Relaxed structures: RbK3Au2Sb2

One point defect at a time was put into RbK3Au2Sb2: Rb vacancy; Sb vacancy (10-fold site); Au vacancy. The perfect cell has 32 atoms. Its lattice was held, and the atoms relaxed.

RbK3Au2Sb2 (Pm), relaxed in PBEsol:
{"group": "Pm", "cell": {"a": 6.434, "b": 6.497, "c": 6.735, "beta": 106.85}, "sites": [["Au", "2c", 0.4873, 0.2536, 0.8359], ["K", "1a", 0.6625, 0, 0.3249], ["K", "1b", 0.3238, 0.5, 0.3461], ["K", "1b", 0.975, 0.5, 0.6781], ["Rb", "1a", 0.0101, 0, 0.9936], ["Sb", "1a", 0.2393, 0, 0.5612], ["Sb", "1b", 0.7487, 0.5, 0.1097]]}

A neutral Rb vacancy in RbK3Au2Sb2 (Pm), 32-atom cell, spin-polarized, relaxed in PBEsol:
31
Lattice="-4.5238 6.4972 -6.4168 4.5238 6.4972 6.4168 8.3444 0 -6.5007" pbc="T T T"
K 1.084 6.497 -10.753
Sb 4.6 6.497 -9.246
Au 5.518 4.766 -7.507
Au 5.518 8.228 -7.507
Rb -4.35 6.497 -6.42
Sb 6.53 3.163 -5.669
Sb 6.53 9.832 -5.669
K -0.533 6.497 -4.842
K 5.471 6.497 -4.385
K 3.262 3.312 -4.333
K 3.262 9.683 -4.333
K 9.726 3.24 -4.198
K 9.726 9.754 -4.198
Sb 2.265 6.497 -2.903
Sb 8.86 6.497 -2.865
K 0.333 3.343 -2.099
K 0.333 9.652 -2.099
K 6.853 2.792 -1.897
K 6.853 10.202 -1.897
Au 3.327 1.83 -1.167
Au 3.409 4.893 -1.173
Au 3.409 8.101 -1.173
Au 3.327 11.165 -1.167
Au 9.865 4.859 -1.063
Au 9.865 8.135 -1.063
Rb 6.507 6.497 -0.165
Rb 0.086 6.497 -0.006
Sb 4.501 3.356 0.662
Sb 4.501 9.639 0.662
K 3.668 6.497 2.099
Sb 6.97 6.497 3.576

A neutral Sb vacancy (10-fold site) in RbK3Au2Sb2 (Pm), 32-atom cell, spin-polarized, relaxed in PBEsol:
31
Lattice="-4.5238 6.4972 -6.4168 4.5238 6.4972 6.4168 8.3444 0 -6.5007" pbc="T T T"
Sb 4.276 6.619 -9.327
Au 5.346 4.957 -7.575
Au 5.338 8.248 -7.545
Rb 1.937 6.556 -6.518
Sb 6.465 3.249 -5.895
Sb 6.524 9.746 -5.691
K 5.535 6.504 -4.422
K 3.33 3.249 -4.289
K -0.866 6.468 -4.315
K 9.766 9.746 -4.219
K 3.376 9.746 -4.128
Sb 8.8 6.375 -2.91
Sb 2.429 6.517 -2.75
K 6.821 3.249 -2.255
K 0.45 3.249 -2.108
K 6.901 9.746 -2.064
K 0.506 9.746 -1.888
Au 3.425 1.927 -1.162
Au 3.425 4.57 -1.162
Au 9.869 8.038 -1.158
Au 9.862 4.746 -1.128
Au 3.475 8.171 -1.005
Au 3.475 11.32 -1.005
Rb 6.461 6.439 -0.101
Rb 0.046 6.498 -0.043
Sb 4.641 9.746 0.768
K 1.563 3.249 1.965
K 10.059 6.49 1.994
K 3.658 6.526 2.102
Sb 6.953 6.478 3.667
Rb 4.57 6.496 6.374

A neutral Au vacancy in RbK3Au2Sb2 (Pm), 32-atom cell, relaxed in PBEsol:
31
Lattice="-4.5238 6.4972 -6.4168 4.5238 6.4972 6.4168 8.3444 0 -6.5007" pbc="T T T"
Sb 4.292 6.446 -9.25
Au 5.347 4.79 -7.541
Rb 1.947 6.459 -6.504
Rb -4.425 6.53 -6.428
Sb 6.493 9.76 -5.851
Sb 6.544 3.236 -5.763
K -0.897 6.461 -4.364
K 5.536 6.513 -4.414
K 3.342 3.246 -4.253
K 9.748 9.724 -4.324
K 9.787 3.226 -4.222
K 3.346 9.777 -4.208
Sb 2.371 6.479 -2.855
Sb 8.793 6.517 -2.898
K 6.879 9.735 -2.164
K 0.449 3.248 -2.082
K 6.916 3.229 -2.086
K 0.508 9.803 -2.067
Au 3.452 1.671 -1.074
Au 3.452 4.844 -1.079
Au 9.898 4.913 -1.11
Au 3.445 8.117 -1.085
Au 9.883 8.152 -1.121
Au 3.452 11.357 -1.081
Rb 0.032 6.523 -0.079
Rb 6.518 6.501 -0.08
Sb 4.614 3.255 0.696
Sb 4.605 9.73 0.657
K 3.631 6.498 2.077
K 10.093 6.508 2.056
Sb 6.905 6.52 3.581
